Relaxed structures: MgHgZn2S4

In MgHgZn2S4, one S atom in 16 was replaced by P, Se or Sb. All runs used one cell of 32 atoms, in which the atoms and the lattice relaxed.

MgHgZn2S4 (I-42m), relaxed in vdW-DF3-opt2 (Quantum ESPRESSO):
{"group": "I-42m", "cell": {"a": 5.544, "c": 11.362}, "sites": [["Hg", "2b", 0, 0, 0.5], ["Mg", "2a", 0, 0, 0], ["S", "8i", 0.2398, 0.2398, 0.8641], ["Zn", "4d", 0, 0.5, 0.25]]}

MgHgZn2S4 (I-42m), relaxed in r2SCAN+D3(BJ) (our DFT code):
{"group": "I-42m", "cell": {"a": 5.514, "c": 11.286}, "sites": [["Hg", "2b", 0, 0, 0.5], ["Mg", "2a", 0, 0, 0], ["S", "8i", 0.2405, 0.2405, 0.8642], ["Zn", "4d", 0, 0.5, 0.25]]}

MgHgZn2S4 (I-42m), relaxed in HSEsol (our DFT code):
{"group": "I-42m", "cell": {"a": 5.508, "c": 11.251}, "sites": [["Hg", "2b", 0, 0, 0.5], ["Mg", "2a", 0, 0, 0], ["S", "8i", 0.2422, 0.2422, 0.8649], ["Zn", "4d", 0, 0.5, 0.25]]}

P substituting for S in MgHgZn2S4 (I-42m), 1 in 16, relaxed in r2SCAN (our DFT code):
32
Lattice="5.5296 5.5296 0 -5.4918 5.4918 0.0102 5.5004 0.0293 11.4872" pbc="T T T"
Mg 5.527 5.532 0.034
Hg 2.816 8.244 0.022
S -1.304 6.834 1.536
S 1.353 4.177 1.556
S 4.22 6.839 1.604
S 1.377 9.682 1.564
Zn 0.048 2.744 2.882
Zn -2.725 5.505 2.854
Zn 2.786 5.482 2.882
Zn 0.025 8.254 2.854
S 1.45 1.401 4.192
S -1.382 4.099 4.16
S 4.128 4.08 4.192
S 1.43 6.911 4.16
Mg 2.749 8.31 5.631
Mg 2.763 2.766 5.737
Hg 0.027 5.503 5.77
Hg 5.351 5.708 5.804
S 4.084 1.445 7.301
S 1.446 4.084 7.33
S 6.946 4.113 7.268
P 4.048 7.011 7.389
Zn 5.519 2.782 8.599
Zn 2.763 5.534 8.647
Zn 8.277 5.541 8.599
Zn 5.526 8.296 8.647
S 4.193 4.184 9.943
S 6.875 6.867 9.943
S 1.31 6.845 9.959
S 4.214 9.749 9.959
Mg 5.53 5.53 11.483
Hg 2.771 8.288 11.46

P substituting for S in MgHgZn2S4 (I-42m), 1 in 16, relaxed in PBEsol (our DFT code):
32
Lattice="5.4909 5.4909 0 -5.4484 5.4484 0.01 5.4596 0.0314 11.4499" pbc="T T T"
Mg 5.487 5.495 0.035
Hg 2.8 8.182 0.021
S -1.3 6.791 1.533
S 1.351 4.14 1.555
S 4.183 6.798 1.607
S 1.379 9.603 1.562
Zn -2.702 5.463 2.842
Zn 0.028 8.193 2.842
Zn 0.048 2.725 2.874
Zn 2.766 5.443 2.874
S -1.361 4.079 4.144
S 1.412 6.852 4.144
S 1.431 1.383 4.176
S 4.107 4.06 4.176
Mg 2.741 8.241 5.613
Mg 2.741 2.75 5.719
Hg 0.028 5.463 5.752
Hg 5.326 5.656 5.779
S 6.889 4.093 7.245
S 4.06 1.43 7.281
S 1.428 4.063 7.311
P 4.031 6.951 7.369
Zn 5.48 2.766 8.569
Zn 2.742 5.493 8.619
Zn 8.216 5.502 8.569
Zn 5.489 8.239 8.619
S 4.154 4.146 9.907
S 1.31 6.803 9.923
S 6.836 6.828 9.907
S 4.179 9.671 9.923
Mg 5.49 5.491 11.443
Hg 2.752 8.23 11.423

P substituting for S in MgHgZn2S4 (I-42m), 1 in 16, relaxed in r2SCAN+D3(BJ) (our DFT code):
32
Lattice="5.4967 5.4967 0 -5.4572 5.4572 0.012 5.4648 0.0319 11.4432" pbc="T T T"
Mg 5.494 5.499 0.036
Hg 2.803 8.19 0.021
S -1.295 6.792 1.53
S 1.345 4.151 1.551
S 4.197 6.796 1.602
S 1.371 9.622 1.558
Zn -2.706 5.47 2.843
Zn 0.027 8.203 2.843
Zn 0.05 2.726 2.873
Zn 2.771 5.446 2.873
S -1.371 4.074 4.145
S 1.423 6.868 4.145
S 1.443 1.39 4.179
S 4.106 4.054 4.179
Mg 2.732 8.261 5.608
Mg 2.745 2.752 5.715
Hg 0.026 5.471 5.751
Hg 5.316 5.677 5.785
S 6.903 4.091 7.236
S 4.057 1.44 7.273
S 1.438 4.059 7.304
P 4.017 6.976 7.364
Zn 5.484 2.77 8.564
Zn 2.743 5.502 8.616
Zn 8.223 5.51 8.564
Zn 5.491 8.25 8.616
S 4.167 4.162 9.906
S 1.298 6.804 9.922
S 6.831 6.826 9.906
S 4.189 9.696 9.922
Mg 5.495 5.498 11.441
Hg 2.753 8.24 11.414

P substituting for S in MgHgZn2S4 (I-42m), 1 in 16, relaxed in HSE06 (our DFT code):
32
Lattice="5.5512 5.5512 0 -5.5163 5.5163 0.0032 5.5307 0.0205 11.5111" pbc="T T T"
Mg 5.549 5.553 0.032
Hg 2.821 8.282 0.023
S 1.359 4.192 1.543
S -1.316 6.867 1.521
S 1.379 9.723 1.55
S 4.231 6.871 1.589
Zn 0.043 2.759 2.88
Zn -2.739 5.532 2.853
Zn 2.792 5.509 2.88
Zn 0.02 8.29 2.853
S 1.45 1.413 4.209
S -1.387 4.123 4.174
S 4.139 4.101 4.209
S 1.429 6.939 4.174
Mg 2.767 8.335 5.63
Mg 2.776 2.775 5.749
Hg 0.026 5.526 5.773
Hg 5.402 5.7 5.799
S 4.108 1.444 7.302
S 1.447 4.104 7.325
S 6.981 4.121 7.273
P 4.079 7.024 7.384
Zn 5.546 2.78 8.621
Zn 8.323 5.557 8.621
Zn 2.778 5.538 8.673
Zn 5.564 8.324 8.673
S 4.215 4.187 9.978
S 1.328 6.87 9.986
S 6.915 6.887 9.978
S 4.232 9.775 9.986
Mg 5.558 5.544 11.506
Hg 2.787 8.315 11.481

Se substituting for S in MgHgZn2S4 (I-42m), 1 in 16, relaxed in r2SCAN (our DFT code):
32
Lattice="5.5669 5.5669 0 -5.5592 5.5592 -0.0013 5.5644 0.0025 11.366" pbc="T T T"
Mg 5.56 5.574 0.026
Hg 2.804 8.33 0.032
S 1.343 4.223 1.54
S -1.335 6.902 1.51
S 1.349 9.785 1.544
S 4.234 6.9 1.576
Zn 0.013 2.786 2.847
Zn -2.766 5.572 2.814
Zn 2.781 5.554 2.847
Zn -0.005 8.333 2.814
S 1.465 1.445 4.124
S -1.43 4.143 4.119
S 4.122 4.102 4.124
S 1.424 6.997 4.119
Hg 5.591 5.543 5.634
Mg 2.73 8.404 5.61
Mg 2.79 2.777 5.682
Hg 0.005 5.562 5.692
S 4.123 1.444 7.228
S 1.45 4.117 7.225
S 7.006 4.128 7.233
Se 4.115 7.018 7.219
Zn 5.565 2.782 8.523
Zn 8.352 5.569 8.523
Zn 2.745 5.516 8.579
Zn 5.618 8.388 8.579
S 4.227 4.204 9.842
S 1.324 6.9 9.84
S 6.93 6.907 9.842
S 4.234 9.809 9.84
Hg 8.342 2.792 11.351
Mg 5.575 5.559 11.357

Se substituting for S in MgHgZn2S4 (I-42m), 1 in 16, relaxed in PBEsol (our DFT code):
32
Lattice="5.5283 5.5283 0 -5.5194 5.5194 0 5.5238 0.0045 11.3273" pbc="T T T"
Mg 5.521 5.535 0.028
Hg 2.785 8.271 0.031
S 1.343 4.186 1.539
S -1.333 6.861 1.508
S 1.35 9.707 1.544
S 4.196 6.86 1.576
Zn 0.014 2.765 2.838
Zn -2.745 5.532 2.805
Zn 2.763 5.514 2.838
Zn -0.004 8.274 2.805
S 1.448 1.425 4.107
S -1.409 4.123 4.102
S 4.103 4.081 4.107
S 1.406 6.938 4.102
Hg 5.554 5.502 5.616
Mg 2.707 8.35 5.588
Mg 2.769 2.759 5.663
Hg 0.003 5.525 5.674
S 4.101 1.427 7.208
S 1.43 4.098 7.204
S 6.949 4.108 7.214
Se 4.09 6.966 7.197
Zn 5.524 2.764 8.494
Zn 8.293 5.532 8.494
Zn 2.724 5.479 8.551
Zn 5.578 8.333 8.551
S 4.188 4.168 9.805
S 1.322 6.861 9.806
S 6.889 6.868 9.805
S 4.196 9.735 9.806
Hg 8.281 2.775 11.313
Mg 5.536 5.521 11.318

Se substituting for S in MgHgZn2S4 (I-42m), 1 in 16, relaxed in vdW-DF3-opt2 (Quantum ESPRESSO):
32
Lattice="5.5661 5.5661 0 -5.5578 5.5578 -0.0011 5.563 0.003 11.3941" pbc="T T T"
Mg 5.559 5.573 0.028
Hg 2.806 8.326 0.033
S 1.339 4.227 1.545
S -1.33 6.896 1.512
S 1.345 9.787 1.549
S 4.239 6.893 1.585
Zn -2.765 5.571 2.819
Zn -0.005 8.331 2.819
Zn 0.016 2.784 2.855
Zn 2.782 5.55 2.855
S 1.471 1.448 4.133
S -1.433 4.139 4.127
S 4.118 4.095 4.133
S 1.427 6.999 4.127
Mg 2.725 8.407 5.62
Mg 2.79 2.776 5.695
Hg 5.588 5.544 5.651
Hg 0.004 5.562 5.708
S 4.117 1.449 7.248
S 1.455 4.112 7.243
Se 4.106 7.026 7.239
S 7.009 4.123 7.253
Zn 5.563 2.782 8.544
Zn 8.35 5.569 8.544
Zn 2.744 5.514 8.601
Zn 5.618 8.389 8.601
S 4.231 4.207 9.866
S 1.318 6.894 9.864
S 6.925 6.901 9.866
S 4.238 9.814 9.864
Hg 8.339 2.793 11.377
Mg 5.575 5.558 11.385

Se substituting for S in MgHgZn2S4 (I-42m), 1 in 16, relaxed in r2SCAN+D3(BJ) (our DFT code):
32
Lattice="5.5353 5.5353 0 -5.5275 5.5275 -0.0012 5.5326 0.0026 11.3169" pbc="T T T"
Mg 5.528 5.542 0.027
Hg 2.789 8.282 0.033
S 1.335 4.2 1.534
S -1.327 6.862 1.502
S 1.341 9.73 1.538
S 4.211 6.86 1.571
Zn 0.014 2.77 2.835
Zn -2.75 5.541 2.801
Zn 2.765 5.522 2.835
Zn -0.006 8.285 2.801
S 1.458 1.438 4.106
S -1.423 4.119 4.101
S 4.098 4.077 4.106
S 1.416 6.958 4.101
Hg 5.56 5.51 5.608
Mg 2.713 8.357 5.586
Mg 2.774 2.762 5.658
Hg 0.005 5.53 5.669
S 4.099 1.436 7.197
S 1.442 4.093 7.194
S 6.966 4.104 7.203
Se 4.09 6.98 7.187
Zn 5.533 2.766 8.486
Zn 2.73 5.485 8.543
Zn 8.304 5.538 8.486
Zn 5.586 8.341 8.543
S 4.204 4.181 9.8
S 1.315 6.86 9.798
S 6.89 6.867 9.8
S 4.211 9.755 9.798
Hg 8.293 2.777 11.301
Mg 5.543 5.527 11.308

Se substituting for S in MgHgZn2S4 (I-42m), 1 in 16, relaxed in HSEsol (our DFT code):
32
Lattice="5.5283 5.5283 0 -5.5206 5.5206 -0.0003 5.5248 0.0035 11.2823" pbc="T T T"
Mg 5.521 5.535 0.027
Hg 2.783 8.273 0.031
S 1.343 4.185 1.522
S -1.334 6.862 1.493
S 1.348 9.708 1.527
S 4.195 6.862 1.558
Zn 0.013 2.766 2.826
Zn -2.747 5.533 2.795
Zn 2.762 5.515 2.826
Zn -0.005 8.275 2.795
S 1.446 1.425 4.101
S -1.411 4.123 4.097
S 4.103 4.082 4.101
S 1.405 6.939 4.097
Mg 2.769 2.759 5.641
Hg 5.554 5.503 5.594
Mg 2.71 8.347 5.568
Hg 0.003 5.525 5.651
S 4.103 1.426 7.168
S 1.429 4.099 7.165
S 6.949 4.108 7.173
Se 4.093 6.963 7.16
Zn 5.525 2.763 8.46
Zn 2.725 5.48 8.516
Zn 8.293 5.531 8.46
Zn 5.576 8.331 8.516
S 4.188 4.167 9.776
S 1.323 6.862 9.776
S 6.889 6.868 9.776
S 4.195 9.734 9.776
Hg 8.283 2.773 11.268
Mg 5.535 5.521 11.274

Se substituting for S in MgHgZn2S4 (I-42m), 1 in 16, relaxed in HSE06 (our DFT code):
32
Lattice="5.5907 5.5907 0 -5.5836 5.5836 -0.0009 5.5881 0.0026 11.3757" pbc="T T T"
Mg 5.584 5.598 0.026
Hg 2.814 8.367 0.03
S 1.353 4.238 1.528
S -1.345 6.935 1.5
S 1.358 9.824 1.533
S 4.247 6.934 1.563
Zn 0.013 2.797 2.849
Zn -2.779 5.596 2.818
Zn 2.794 5.578 2.849
Zn -0.006 8.37 2.818
S 1.466 1.446 4.141
S 4.144 4.124 4.141
S -1.433 4.164 4.136
S 1.426 7.023 4.136
Hg 5.614 5.568 5.642
Mg 2.742 8.44 5.615
Mg 2.801 2.79 5.687
Hg 0.003 5.588 5.697
S 4.145 1.446 7.221
S 1.451 4.14 7.218
S 7.033 4.149 7.225
Se 4.136 7.045 7.215
Zn 5.589 2.794 8.53
Zn 8.388 5.593 8.53
Zn 2.757 5.541 8.586
Zn 5.641 8.424 8.586
S 4.242 4.219 9.863
S 1.334 6.934 9.863
S 6.963 6.94 9.863
S 4.248 9.847 9.863
Hg 8.378 2.803 11.362
Mg 5.598 5.583 11.368

Sb substituting for S in MgHgZn2S4 (I-42m), 1 in 16, spin-polarized, relaxed in r2SCAN (our DFT code):
32
Lattice="5.5828 5.5828 0 -5.5113 5.5113 -0.0003 5.5474 0.0353 11.5846" pbc="T T T"
Mg 5.567 5.599 0.101
Hg 2.898 8.268 0.089
S -1.294 6.876 1.465
S 1.373 4.21 1.556
S 1.423 9.742 1.58
S 4.278 6.887 1.694
Zn -2.698 5.563 2.806
Zn 0.019 8.281 2.806
Zn 0.079 2.777 2.908
Zn 2.806 5.504 2.908
S -1.356 4.179 4.144
S 1.404 6.939 4.144
S 1.517 1.434 4.183
S 4.149 4.065 4.183
Mg 2.662 8.503 5.477
Hg 5.499 5.666 5.71
Mg 2.807 2.776 5.781
Hg 0.045 5.538 5.828
S 7.031 4.135 7.348
S 4.123 1.459 7.37
S 1.479 4.104 7.387
Sb 4.051 7.115 7.43
Zn 5.568 2.792 8.676
Zn 8.374 5.598 8.676
Zn 2.713 5.451 8.856
Zn 5.715 8.453 8.856
S 4.243 4.163 10.07
S 1.302 6.878 10.088
S 7.003 6.922 10.07
S 4.288 9.864 10.088
Hg 8.321 2.845 11.516
Mg 5.608 5.558 11.552

Sb substituting for S in MgHgZn2S4 (I-42m), 1 in 16, spin-polarized, relaxed in PBEsol (our DFT code):
32
Lattice="5.5428 5.5428 0 -5.4649 5.4649 0.0019 5.5019 0.0409 11.5481" pbc="T T T"
Mg 5.525 5.56 0.105
Hg 2.883 8.203 0.083
S -1.287 6.83 1.463
S 1.372 4.17 1.558
S 1.43 9.656 1.58
S 4.24 6.845 1.699
Zn -2.672 5.517 2.797
Zn 0.026 8.215 2.797
Zn 0.081 2.754 2.903
Zn 2.789 5.462 2.903
S -1.328 4.158 4.131
S 1.385 6.87 4.131
S 1.499 1.411 4.172
S 4.132 4.044 4.172
Mg 2.644 8.442 5.447
Hg 5.473 5.612 5.697
Mg 2.782 2.761 5.764
Hg 0.043 5.5 5.815
S 6.974 4.112 7.328
S 4.095 1.448 7.353
S 1.458 4.085 7.369
Sb 4.02 7.066 7.407
Zn 5.526 2.777 8.646
Zn 8.308 5.56 8.646
Zn 2.688 5.414 8.83
Zn 5.671 8.397 8.83
S 4.202 4.127 10.034
S 6.958 6.883 10.034
S 1.299 6.837 10.056
S 4.249 9.787 10.056
Hg 8.253 2.833 11.481
Mg 5.566 5.519 11.513

Sb substituting for S in MgHgZn2S4 (I-42m), 1 in 16, spin-polarized, relaxed in r2SCAN+D3(BJ) (our DFT code):
32
Lattice="5.5485 5.5485 0 -5.4781 5.4781 0.0008 5.5125 0.036 11.5376" pbc="T T T"
Mg 5.533 5.564 0.104
Hg 2.884 8.213 0.089
S -1.287 6.836 1.455
S 1.365 4.184 1.552
S 1.416 9.681 1.573
S 4.254 6.843 1.693
Zn -2.681 5.531 2.792
Zn 0.018 8.23 2.792
Zn 0.081 2.76 2.9
Zn 2.789 5.468 2.9
S -1.346 4.156 4.128
S 1.393 6.894 4.128
S 1.51 1.422 4.17
S 4.127 4.038 4.17
Mg 2.641 8.456 5.449
Hg 5.469 5.628 5.695
Mg 2.788 2.76 5.758
Hg 0.046 5.503 5.808
S 4.096 1.453 7.34
S 6.987 4.11 7.315
S 1.471 4.077 7.36
Sb 4.017 7.08 7.396
Zn 5.532 2.778 8.638
Zn 8.319 5.565 8.638
Zn 2.695 5.421 8.824
Zn 5.676 8.402 8.824
S 4.218 4.139 10.03
S 1.287 6.837 10.047
S 6.958 6.879 10.03
S 4.26 9.81 10.047
Hg 8.266 2.831 11.463
Mg 5.573 5.524 11.506
